Relaxed structures: Cs2ScAgF6

One point defect at a time was put into Cs2ScAgF6: Ag-on-Sc antisite; Ag vacancy; Ag interstitial. The perfect cell has 40 atoms. Its lattice was held, and the atoms relaxed.

Cs2ScAgF6 (Fm-3m), relaxed in r2SCAN:
{"group": "Fm-3m", "cell": {"a": 8.973}, "sites": [["Ag", "4a", 0, 0, 0], ["Cs", "8c", 0.25, 0.25, 0.25], ["F", "24e", 0, 0, 0.2745], ["Sc", "4b", 0, 0, 0.5]]}

A neutral Ag-on-Sc antisite in Cs2ScAgF6 (Fm-3m), 40-atom cell, spin-polarized, relaxed in r2SCAN:
{"group": "Pm-3m", "cell": {"a": 8.973}, "sites": [["Ag", "1a", 0, 0, 0], ["Ag", "1b", 0.5, 0.5, 0.5], ["Ag", "3c", 0, 0.5, 0.5], ["Cs", "8g", 0.2525, 0.2525, 0.2525], ["F", "6e", 0, 0, 0.2753], ["F", "6f", 0.2461, 0.5, 0.5], ["F", "12h", 0, 0.2262, 0.5], ["Sc", "3d", 0, 0, 0.5]]}

A neutral Ag-on-Sc antisite in Cs2ScAgF6 (Fm-3m), 40-atom cell, spin-polarized, relaxed in PBEsol:
{"group": "Pm-3m", "cell": {"a": 8.922}, "sites": [["Ag", "1a", 0, 0, 0], ["Ag", "1b", 0.5, 0.5, 0.5], ["Ag", "3c", 0, 0.5, 0.5], ["Cs", "8g", 0.2526, 0.2526, 0.2526], ["F", "6e", 0, 0, 0.2747], ["F", "6f", 0.2457, 0.5, 0.5], ["F", "12h", 0, 0.2267, 0.5], ["Sc", "3d", 0, 0, 0.5]]}

A neutral Ag vacancy in Cs2ScAgF6 (Fm-3m), 40-atom cell, spin-polarized, relaxed in r2SCAN:
{"group": "Pm-3m", "cell": {"a": 8.973}, "sites": [["Ag", "3c", 0, 0.5, 0.5], ["Cs", "8g", 0.2424, 0.2424, 0.2424], ["F", "6e", 0, 0, 0.2816], ["F", "6f", 0.2732, 0.5, 0.5], ["F", "12h", 0, 0.231, 0.5], ["Sc", "1b", 0.5, 0.5, 0.5], ["Sc", "3d", 0, 0, 0.5]]}

A neutral Ag vacancy in Cs2ScAgF6 (Fm-3m), 40-atom cell, spin-polarized, relaxed in PBEsol:
{"group": "Pm-3m", "cell": {"a": 8.922}, "sites": [["Ag", "3c", 0, 0.5, 0.5], ["Cs", "8g", 0.241, 0.241, 0.241], ["F", "6e", 0, 0, 0.2805], ["F", "6f", 0.272, 0.5, 0.5], ["F", "12h", 0, 0.2308, 0.5], ["Sc", "1b", 0.5, 0.5, 0.5], ["Sc", "3d", 0, 0, 0.5]]}

A neutral Ag interstitial in Cs2ScAgF6 (Fm-3m), 40-atom cell, spin-polarized, relaxed in r2SCAN:
41
Lattice="0 0 -8.973 0 -8.973 0 -8.973 0 0" pbc="T T T"
F -0.188 -6.514 -8.972
F -7.045 -4.747 -8.712
F -4.233 -1.929 -8.715
Ag -3.737 -5.231 -8.229
F -4.485 -8.787 -6.945
F -0.188 -4.488 -6.946
Cs -6.744 -6.758 -6.702
Cs -6.758 -2.215 -6.716
Cs -2.217 -2.228 -6.703
Cs -2.058 -6.916 -6.544
F -8.959 -0.013 -6.501
F -4.745 -4.225 -6.418
F -4.485 -6.514 -4.672
F -2.459 -4.487 -4.669
F -6.955 -8.962 -4.498
F -8.959 -6.958 -4.473
Sc -4.488 -4.486 -4.488
Ag -0.001 -4.486 -4.487
F -0.01 -2.016 -4.498
Sc -8.97 -0.001 -4.486
Ag -4.484 0 -4.487
F -2.012 -0.013 -4.473
F -6.516 -4.486 -4.306
F -4.489 -2.458 -4.303
F -4.233 -4.745 -2.557
F -0.01 -8.962 -2.471
Cs -6.91 -2.063 -2.423
Cs -2.217 -6.756 -2.258
Cs -6.758 -6.744 -2.271
Cs -2.231 -2.213 -2.273
F -8.787 -4.486 -2.028
F -4.489 -0.183 -2.028
Ag -5.226 -3.753 -0.734
F -4.745 -7.041 -0.262
F -1.93 -4.222 -0.265
Sc -4.488 -8.971 0
F -2.459 -8.791 0.001
Sc -0.002 -4.486 0
F -8.787 -2.458 -0.001
F -6.516 -0.18 0
Ag -0.001 0 0

A neutral Ag interstitial in Cs2ScAgF6 (Fm-3m), 40-atom cell, spin-polarized, relaxed in PBEsol:
41
Lattice="0 0 -8.9222 0 -8.9222 0 -8.9222 0 0" pbc="T T T"
F -6.482 -0.185 -8.921
F -6.992 -4.725 -8.658
F -4.202 -1.93 -8.658
Ag -3.712 -5.207 -8.176
F -4.461 -8.732 -6.903
F -0.191 -4.46 -6.903
Cs -6.697 -6.723 -6.661
Cs -6.723 -2.199 -6.686
Cs -2.201 -2.224 -6.662
Cs -2.048 -6.875 -6.509
F -8.911 -0.011 -6.47
F -4.724 -4.194 -6.393
F -4.461 -6.48 -4.651
F -2.442 -4.46 -4.648
F -6.911 -8.914 -4.469
F -8.911 -6.913 -4.451
Sc -4.462 -4.461 -4.462
Ag 0 -4.461 -4.462
F -0.008 -2.011 -4.47
Sc -8.921 -0.001 -4.46
Ag -4.46 0 -4.461
F -2.009 -0.01 -4.451
F -6.482 -4.462 -4.276
F -4.461 -2.441 -4.273
F -0.008 -8.914 -2.45
F -4.202 -4.725 -2.531
Cs -6.87 -2.052 -2.409
Cs -6.723 -6.698 -2.262
Cs -2.225 -2.198 -2.263
Cs -2.201 -6.722 -2.237
F -8.733 -4.462 -2.02
F -4.461 -0.188 -2.02
Ag -5.202 -3.723 -0.738
F -4.724 -6.99 -0.267
F -1.932 -4.193 -0.268
Sc -4.462 -8.921 0
F -2.442 -8.735 -0.001
F -0.191 -6.48 -0.001
Sc -0.001 -4.461 0
F -8.733 -2.441 0.001
Ag 0 0 0
